Relaxed structures: Mo2S3Te

In Mo2S3Te, one Te atom in 4 was replaced by Se or Bi. All runs used one cell of 24 atoms, in which the atoms and the lattice relaxed.

Se substituting for Te in Mo2S3Te (P3m1), 1 in 4, relaxed in r2SCAN+D3(BJ) (VASP):
{"group": "P3m1", "cell": {"a": 6.478, "c": 12.73}, "sites": [["Mo", "1a", 0, 0, 0.2574], ["Mo", "1c", "2/3", "1/3", 0.7326], ["Mo", "3d", 0.0001, 0.5001, 0.2571], ["Mo", "3d", 0.165, 0.33, 0.7331], ["S", "1a", 0, 0, 0.6129], ["S", "1c", "2/3", "1/3", 0.1371], ["S", "1c", "2/3", "1/3", 0.3776], ["S", "3d", 0.0008, 0.5004, 0.6154], ["S", "3d", 0.1663, 0.3326, 0.1368], ["S", "3d", 0.1668, 0.3336, 0.3777], ["Se", "1a", 0, 0, 0.8667], ["Te", "3d", 0.5001, 0.0001, 0.8851]]}

Se substituting for Te in Mo2S3Te (P3m1), 1 in 4, relaxed in rev-vdW-DF2 (VASP):
{"group": "P3m1", "cell": {"a": 6.478, "c": 12.722}, "sites": [["Mo", "1a", 0, 0, 0.2571], ["Mo", "1c", "2/3", "1/3", 0.7327], ["Mo", "3d", 0.0002, 0.5001, 0.2567], ["Mo", "3d", 0.1651, 0.3301, 0.7333], ["S", "1a", 0, 0, 0.612], ["S", "1c", "2/3", "1/3", 0.1356], ["S", "1c", "2/3", "1/3", 0.3784], ["S", "3d", 0.0008, 0.5004, 0.6144], ["S", "3d", 0.1663, 0.3325, 0.1353], ["S", "3d", 0.1668, 0.3336, 0.3785], ["Se", "1a", 0, 0, 0.8686], ["Te", "3d", 0.5001, 0.0001, 0.887]]}

Bi substituting for Te in Mo2S3Te (P3m1), 1 in 4, relaxed in r2SCAN+D3(BJ) (VASP):
{"group": "P3m1", "cell": {"a": 6.498, "c": 12.804}, "sites": [["Bi", "1a", 0, 0, 0.9004], ["Mo", "1a", 0, 0, 0.2591], ["Mo", "1c", "2/3", "1/3", 0.7275], ["Mo", "3d", 0.1634, 0.3268, 0.7266], ["Mo", "3d", 0.5001, 0.0002, 0.2594], ["S", "1a", 0, 0, 0.6092], ["S", "1c", "2/3", "1/3", 0.1397], ["S", "1c", "2/3", "1/3", 0.3788], ["S", "3d", 0.0012, 0.5006, 0.612], ["S", "3d", 0.1666, 0.3332, 0.3788], ["S", "3d", 0.167, 0.334, 0.14], ["Te", "3d", 0.0001, 0.5001, 0.8784]]}

Bi substituting for Te in Mo2S3Te (P3m1), 1 in 4, relaxed in rev-vdW-DF2 (VASP):
{"group": "P3m1", "cell": {"a": 6.485, "c": 12.827}, "sites": [["Bi", "1a", 0, 0, 0.9016], ["Mo", "1a", 0, 0, 0.2587], ["Mo", "1c", "2/3", "1/3", 0.7272], ["Mo", "3d", 0.1652, 0.3304, 0.7267], ["Mo", "3d", 0.5001, 0.0001, 0.259], ["S", "1a", 0, 0, 0.6092], ["S", "1c", "2/3", "1/3", 0.1383], ["S", "1c", "2/3", "1/3", 0.3795], ["S", "3d", 0.0009, 0.5004, 0.61], ["S", "3d", 0.1666, 0.3331, 0.3795], ["S", "3d", 0.167, 0.3341, 0.1386], ["Te", "3d", 0.0005, 0.5002, 0.8814]]}
